Relaxed structures: KAgC2

Biaxial strain was applied to KAgC2 in the (110) plane. Positive strain is tensile. The atoms and the rest of the lattice relaxed, so that the only stress is the imposed one.

KAgC2 (P4/mmm), relaxed in LDA (VASP):
{"group": "P4/mmm", "cell": {"a": 4.108, "c": 5.214}, "sites": [["Ag", "1d", 0.5, 0.5, 0.5], ["C", "2h", 0.5, 0.5, 0.119], ["K", "1a", 0, 0, 0]]}

KAgC2 (P4/mmm), relaxed in rMS-RPBEl (VASP):
{"group": "P4/mmm", "cell": {"a": 4.468, "c": 5.315}, "sites": [["Ag", "1d", 0.5, 0.5, 0.5], ["C", "2h", 0.5, 0.5, 0.1177], ["K", "1a", 0, 0, 0]]}

KAgC2 (P4/mmm), relaxed in r2SCAN+D3(BJ)-ATM (our DFT code):
{"group": "P4/mmm", "cell": {"a": 4.21, "c": 5.289}, "sites": [["Ag", "1d", 0.5, 0.5, 0.5], ["C", "2h", 0.5, 0.5, 0.1171], ["K", "1a", 0, 0, 0]]}

KAgC2 (P4/mmm), relaxed in HISS (our DFT code):
{"group": "P4/mmm", "cell": {"a": 4.286, "c": 5.311}, "sites": [["Ag", "1d", 0.5, 0.5, 0.5], ["C", "2h", 0.5, 0.5, 0.1155], ["K", "1a", 0, 0, 0]]}

KAgC2 (P4/mmm), -0.75% biaxial strain in the (110) plane, relaxed in HSE06 (our DFT code):
{"group": "Cmmm", "cell": {"a": 6.055, "b": 6.114, "c": 5.277}, "sites": [["Ag", "2c", 0, 0.5, 0.5], ["C", "4l", 0, 0.5, 0.1169], ["K", "2a", 0, 0, 0]]}

KAgC2 (P4/mmm), -0.75% biaxial strain in the (110) plane, relaxed in PBEsol (our DFT code):
{"group": "Cmmm", "cell": {"a": 5.931, "b": 5.985, "c": 5.221}, "sites": [["Ag", "2c", 0, 0.5, 0.5], ["C", "4l", 0, 0.5, 0.1191], ["K", "2a", 0, 0, 0]]}

KAgC2 (P4/mmm), -0.75% biaxial strain in the (110) plane, relaxed in r2SCAN (our DFT code):
{"group": "Cmmm", "cell": {"a": 5.968, "b": 6.022, "c": 5.257}, "sites": [["Ag", "2c", 0, 0.5, 0.5], ["C", "4l", 0, 0.5, 0.1177], ["K", "2a", 0, 0, 0]]}

KAgC2 (P4/mmm), -0.75% biaxial strain in the (110) plane, relaxed in LDA (VASP):
{"group": "Cmmm", "cell": {"a": 5.766, "b": 5.817, "c": 5.175}, "sites": [["Ag", "2c", 0, 0.5, 0.5], ["C", "4l", 0, 0.5, 0.1196], ["K", "2a", 0, 0, 0]]}

KAgC2 (P4/mmm), -0.75% biaxial strain in the (110) plane, relaxed in rMS-RPBEl (VASP):
{"group": "Cmmm", "cell": {"a": 6.27, "b": 6.334, "c": 5.275}, "sites": [["Ag", "2c", 0, 0.5, 0.5], ["C", "4l", 0, 0.5, 0.1184], ["K", "2a", 0, 0, 0]]}

KAgC2 (P4/mmm), -0.75% biaxial strain in the (110) plane, relaxed in r2SCAN+D3(BJ)-ATM (our DFT code):
{"group": "Cmmm", "cell": {"a": 5.909, "b": 5.961, "c": 5.25}, "sites": [["Ag", "2c", 0, 0.5, 0.5], ["C", "4l", 0, 0.5, 0.1177], ["K", "2a", 0, 0, 0]]}

KAgC2 (P4/mmm), -0.75% biaxial strain in the (110) plane, relaxed in HISS (our DFT code):
{"group": "Cmmm", "cell": {"a": 6.016, "b": 6.073, "c": 5.271}, "sites": [["Ag", "2c", 0, 0.5, 0.5], ["C", "4l", 0, 0.5, 0.1161], ["K", "2a", 0, 0, 0]]}

KAgC2 (P4/mmm), -1.5% biaxial strain in the (110) plane, relaxed in HSE06 (our DFT code):
{"group": "Cmmm", "cell": {"a": 6.01, "b": 6.127, "c": 5.237}, "sites": [["Ag", "2c", 0, 0.5, 0.5], ["C", "4l", 0, 0.5, 0.1175], ["K", "2a", 0, 0, 0]]}

KAgC2 (P4/mmm), -1.5% biaxial strain in the (110) plane, relaxed in PBEsol (our DFT code):
{"group": "Cmmm", "cell": {"a": 5.886, "b": 5.995, "c": 5.182}, "sites": [["Ag", "2c", 0, 0.5, 0.5], ["C", "4l", 0, 0.5, 0.1197], ["K", "2a", 0, 0, 0]]}

KAgC2 (P4/mmm), -1.5% biaxial strain in the (110) plane, relaxed in r2SCAN (our DFT code):
{"group": "Cmmm", "cell": {"a": 5.923, "b": 6.031, "c": 5.217}, "sites": [["Ag", "2c", 0, 0.5, 0.5], ["C", "4l", 0, 0.5, 0.1183], ["K", "2a", 0, 0, 0]]}

KAgC2 (P4/mmm), -1.5% biaxial strain in the (110) plane, relaxed in LDA (VASP):
{"group": "Cmmm", "cell": {"a": 5.722, "b": 5.824, "c": 5.136}, "sites": [["Ag", "2c", 0, 0.5, 0.5], ["C", "4l", 0, 0.5, 0.1202], ["K", "2a", 0, 0, 0]]}

KAgC2 (P4/mmm), -1.5% biaxial strain in the (110) plane, relaxed in rMS-RPBEl (VASP):
{"group": "Cmmm", "cell": {"a": 6.223, "b": 6.35, "c": 5.235}, "sites": [["Ag", "2c", 0, 0.5, 0.5], ["C", "4l", 0, 0.5, 0.119], ["K", "2a", 0, 0, 0]]}

KAgC2 (P4/mmm), -1.5% biaxial strain in the (110) plane, relaxed in r2SCAN+D3(BJ)-ATM (our DFT code):
{"group": "Cmmm", "cell": {"a": 5.864, "b": 5.969, "c": 5.21}, "sites": [["Ag", "2c", 0, 0.5, 0.5], ["C", "4l", 0, 0.5, 0.1184], ["K", "2a", 0, 0, 0]]}

KAgC2 (P4/mmm), -1.5% biaxial strain in the (110) plane, relaxed in HISS (our DFT code):
{"group": "Cmmm", "cell": {"a": 5.971, "b": 6.084, "c": 5.232}, "sites": [["Ag", "2c", 0, 0.5, 0.5], ["C", "4l", 0, 0.5, 0.1167], ["K", "2a", 0, 0, 0]]}

KAgC2 (P4/mmm), -2.25% biaxial strain in the (110) plane, relaxed in HSE06 (our DFT code):
{"group": "Cmmm", "cell": {"a": 5.964, "b": 6.141, "c": 5.197}, "sites": [["Ag", "2c", 0, 0.5, 0.5], ["C", "4l", 0, 0.5, 0.1181], ["K", "2a", 0, 0, 0]]}

KAgC2 (P4/mmm), -2.25% biaxial strain in the (110) plane, relaxed in PBEsol (our DFT code):
{"group": "Cmmm", "cell": {"a": 5.841, "b": 6.004, "c": 5.143}, "sites": [["Ag", "2c", 0, 0.5, 0.5], ["C", "4l", 0, 0.5, 0.1203], ["K", "2a", 0, 0, 0]]}

KAgC2 (P4/mmm), -2.25% biaxial strain in the (110) plane, relaxed in r2SCAN (our DFT code):
{"group": "Cmmm", "cell": {"a": 5.878, "b": 6.04, "c": 5.178}, "sites": [["Ag", "2c", 0, 0.5, 0.5], ["C", "4l", 0, 0.5, 0.1189], ["K", "2a", 0, 0, 0]]}

KAgC2 (P4/mmm), -2.25% biaxial strain in the (110) plane, relaxed in LDA (VASP):
{"group": "Cmmm", "cell": {"a": 5.679, "b": 5.831, "c": 5.097}, "sites": [["Ag", "2c", 0, 0.5, 0.5], ["C", "4l", 0, 0.5, 0.1207], ["K", "2a", 0, 0, 0]]}

KAgC2 (P4/mmm), -2.25% biaxial strain in the (110) plane, relaxed in rMS-RPBEl (VASP):
{"group": "Cmmm", "cell": {"a": 6.176, "b": 6.369, "c": 5.195}, "sites": [["Ag", "2c", 0, 0.5, 0.5], ["C", "4l", 0, 0.5, 0.1196], ["K", "2a", 0, 0, 0]]}

KAgC2 (P4/mmm), -2.25% biaxial strain in the (110) plane, relaxed in r2SCAN+D3(BJ)-ATM (our DFT code):
{"group": "Cmmm", "cell": {"a": 5.819, "b": 5.976, "c": 5.17}, "sites": [["Ag", "2c", 0, 0.5, 0.5], ["C", "4l", 0, 0.5, 0.119], ["K", "2a", 0, 0, 0]]}

KAgC2 (P4/mmm), -2.25% biaxial strain in the (110) plane, relaxed in HISS (our DFT code):
{"group": "Cmmm", "cell": {"a": 5.925, "b": 6.095, "c": 5.192}, "sites": [["Ag", "2c", 0, 0.5, 0.5], ["C", "4l", 0, 0.5, 0.1173], ["K", "2a", 0, 0, 0]]}

KAgC2 (P4/mmm), -2.25% biaxial strain in the (110) plane, other dimensions held, relaxed in HSE06 (our DFT code):
{"group": "Cmmm", "cell": {"a": 5.964, "b": 6.101, "c": 5.197}, "sites": [["Ag", "2c", 0, 0.5, 0.5], ["C", "4l", 0, 0.5, 0.1181], ["K", "2a", 0, 0, 0]]}

KAgC2 (P4/mmm), -2.25% biaxial strain in the (110) plane, other dimensions held, relaxed in PBEsol (our DFT code):
{"group": "Cmmm", "cell": {"a": 5.841, "b": 5.976, "c": 5.143}, "sites": [["Ag", "2c", 0, 0.5, 0.5], ["C", "4l", 0, 0.5, 0.1203], ["K", "2a", 0, 0, 0]]}

KAgC2 (P4/mmm), -2.25% biaxial strain in the (110) plane, other dimensions held, relaxed in r2SCAN (our DFT code):
{"group": "Cmmm", "cell": {"a": 5.878, "b": 6.013, "c": 5.178}, "sites": [["Ag", "2c", 0, 0.5, 0.5], ["C", "4l", 0, 0.5, 0.1189], ["K", "2a", 0, 0, 0]]}

KAgC2 (P4/mmm), -2.25% biaxial strain in the (110) plane, other dimensions held, relaxed in LDA (VASP):
{"group": "Cmmm", "cell": {"a": 5.679, "b": 5.809, "c": 5.097}, "sites": [["Ag", "2c", 0, 0.5, 0.5], ["C", "4l", 0, 0.5, 0.1207], ["K", "2a", 0, 0, 0]]}

KAgC2 (P4/mmm), -2.25% biaxial strain in the (110) plane, other dimensions held, relaxed in rMS-RPBEl (VASP):
{"group": "Cmmm", "cell": {"a": 6.176, "b": 6.318, "c": 5.195}, "sites": [["Ag", "2c", 0, 0.5, 0.5], ["C", "4l", 0, 0.5, 0.1196], ["K", "2a", 0, 0, 0]]}

KAgC2 (P4/mmm), -2.25% biaxial strain in the (110) plane, other dimensions held, relaxed in r2SCAN+D3(BJ)-ATM (our DFT code):
{"group": "Cmmm", "cell": {"a": 5.819, "b": 5.953, "c": 5.17}, "sites": [["Ag", "2c", 0, 0.5, 0.5], ["C", "4l", 0, 0.5, 0.1189], ["K", "2a", 0, 0, 0]]}

KAgC2 (P4/mmm), -2.25% biaxial strain in the (110) plane, other dimensions held, relaxed in HISS (our DFT code):
{"group": "Cmmm", "cell": {"a": 5.925, "b": 6.062, "c": 5.192}, "sites": [["Ag", "2c", 0, 0.5, 0.5], ["C", "4l", 0, 0.5, 0.1173], ["K", "2a", 0, 0, 0]]}
